Relaxed structures: ScZr4In5

One point defect at a time was put into ScZr4In5: In vacancy (site 2 of 3); C interstitial. The perfect cell has 40 atoms. Its lattice was held, and the atoms relaxed.

ScZr4In5 (P4/mmm), relaxed in PBEsol:
{"group": "P4/mmm", "cell": {"a": 3.12, "c": 21.851}, "sites": [["In", "1d", 0.5, 0.5, 0.5], ["In", "2h", 0.5, 0.5, 0.0994], ["In", "2h", 0.5, 0.5, 0.2999], ["Sc", "1a", 0, 0, 0], ["Zr", "2g", 0, 0, 0.2001], ["Zr", "2g", 0, 0, 0.3996]]}

A neutral In vacancy (site 2 of 3) in ScZr4In5 (P4/mmm), 40-atom cell, relaxed in r2SCAN:
{"group": "I4mm", "cell": {"a": 6.299, "c": 44.269}, "sites": [["In", "2a", 0, 0, 0.1007], ["In", "2a", 0, 0, 0.203], ["In", "2a", 0, 0, 0.398], ["In", "2a", 0, 0, 0.4994], ["In", "2a", 0, 0, 0.6008], ["In", "2a", 0, 0, 0.7018], ["In", "2a", 0, 0, 0.7997], ["In", "2a", 0, 0, 0.8982], ["In", "2a", 0, 0, 0.9993], ["In", "4b", 0, 0.5, 0.1009], ["In", "4b", 0, 0.5, 0.2018], ["In", "4b", 0, 0.5, 0.2995], ["In", "4b", 0, 0.5, 0.3981], ["In", "4b", 0, 0.5, 0.4993], ["Sc", "8c", 0.2485, 0.2485, 0.7519], ["Zr", "8c", 0.2488, 0.2488, 0.348], ["Zr", "8c", 0.2496, 0.2496, 0.1516], ["Zr", "8c", 0.2498, 0.2498, 0.4482], ["Zr", "8c", 0.2499, 0.2499, 0.5503]]}

A neutral In vacancy (site 2 of 3) in ScZr4In5 (P4/mmm), 40-atom cell, relaxed in PBEsol:
{"group": "I4mm", "cell": {"a": 6.24, "c": 43.702}, "sites": [["In", "2a", 0, 0, 0.1007], ["In", "2a", 0, 0, 0.2027], ["In", "2a", 0, 0, 0.3983], ["In", "2a", 0, 0, 0.4994], ["In", "2a", 0, 0, 0.6007], ["In", "2a", 0, 0, 0.7017], ["In", "2a", 0, 0, 0.7998], ["In", "2a", 0, 0, 0.8983], ["In", "2a", 0, 0, 0.9994], ["In", "4b", 0, 0.5, 0.1008], ["In", "4b", 0, 0.5, 0.2016], ["In", "4b", 0, 0.5, 0.2995], ["In", "4b", 0, 0.5, 0.3982], ["In", "4b", 0, 0.5, 0.4994], ["Sc", "8c", 0.249, 0.249, 0.7518], ["Zr", "8c", 0.2482, 0.2482, 0.3482], ["Zr", "8c", 0.2496, 0.2496, 0.1515], ["Zr", "8c", 0.2499, 0.2499, 0.4484], ["Zr", "8c", 0.25, 0.25, 0.5502]]}

A neutral C interstitial in ScZr4In5 (P4/mmm), 40-atom cell, relaxed in r2SCAN:
{"group": "I4mm", "cell": {"a": 6.299, "c": 44.269}, "sites": [["C", "2a", 0, 0, 0.0485], ["In", "2a", 0, 0, 0.1021], ["In", "2a", 0, 0, 0.1992], ["In", "2a", 0, 0, 0.2981], ["In", "2a", 0, 0, 0.3979], ["In", "2a", 0, 0, 0.4981], ["In", "2a", 0, 0, 0.5989], ["In", "2a", 0, 0, 0.6995], ["In", "2a", 0, 0, 0.7982], ["In", "2a", 0, 0, 0.8981], ["In", "2a", 0, 0, 0.9949], ["In", "4b", 0, 0.5, 0.0992], ["In", "4b", 0, 0.5, 0.1993], ["In", "4b", 0, 0.5, 0.2981], ["In", "4b", 0, 0.5, 0.398], ["In", "4b", 0, 0.5, 0.4978], ["Sc", "8c", 0.25, 0.25, 0.2488], ["Zr", "8c", 0.2486, 0.2486, 0.6491], ["Zr", "8c", 0.2487, 0.2487, 0.4476], ["Zr", "8c", 0.2496, 0.2496, 0.0487], ["Zr", "8c", 0.25, 0.25, 0.3483]]}

A neutral C interstitial in ScZr4In5 (P4/mmm), 40-atom cell, relaxed in PBEsol:
{"group": "I4mm", "cell": {"a": 6.24, "c": 43.702}, "sites": [["C", "2a", 0, 0, 0.0485], ["In", "2a", 0, 0, 0.1021], ["In", "2a", 0, 0, 0.1992], ["In", "2a", 0, 0, 0.2982], ["In", "2a", 0, 0, 0.3978], ["In", "2a", 0, 0, 0.498], ["In", "2a", 0, 0, 0.599], ["In", "2a", 0, 0, 0.6995], ["In", "2a", 0, 0, 0.7983], ["In", "2a", 0, 0, 0.8981], ["In", "2a", 0, 0, 0.9949], ["In", "4b", 0, 0.5, 0.0992], ["In", "4b", 0, 0.5, 0.1993], ["In", "4b", 0, 0.5, 0.2982], ["In", "4b", 0, 0.5, 0.398], ["In", "4b", 0, 0.5, 0.4978], ["Sc", "8c", 0.25, 0.25, 0.7488], ["Zr", "8c", 0.2485, 0.2485, 0.6493], ["Zr", "8c", 0.2485, 0.2485, 0.4475], ["Zr", "8c", 0.2498, 0.2498, 0.5486], ["Zr", "8c", 0.25, 0.25, 0.3483]]}
